Relaxed structures: NaCoZr2F11

In NaCoZr2F11, every F atom was replaced by H or Cl. Each began in the structure of NaCoZr2F11, and the atoms and the lattice relaxed within its symmetry.

NaCoZr2F11 (C2/m), spin-polarized, relaxed in PBE (VASP):
{"group": "C2/m", "cell": {"a": 9.179, "b": 6.804, "c": 7.859, "beta": 116.08}, "sites": [["Co", "2c", 0, 0, 0.5], ["F", "2d", 0, 0.5, 0.5], ["F", "4g", 0, 0.3293, 0], ["F", "4i", 0.2301, 0.5, 0.8878], ["F", "4i", 0.2434, 0, 0.6481], ["F", "8j", 0.0186, 0.2062, 0.3129], ["Na", "2a", 0, 0, 0], ["Zr", "4i", 0.0079, 0.5, 0.2374]]}

NaCoZr2H11 (C2/m), unstable to distortion according to a learned potential, relaxed in LDA (CP2K):
{"group": "C2/m", "cell": {"a": 7.778, "b": 5.946, "c": 6.317, "beta": 120.39}, "sites": [["Co", "2c", 0, 0, 0.5], ["H", "2d", 0, 0.5, 0.5], ["H", "4g", 0, 0.3394, 0], ["H", "4i", 0.1666, 0, 0.7684], ["H", "4i", 0.1744, 0.5, 0.8473], ["H", "8j", 0.118, 0.1734, 0.4304], ["Na", "2a", 0, 0, 0], ["Zr", "4i", 0.1081, 0.5, 0.3105]]}
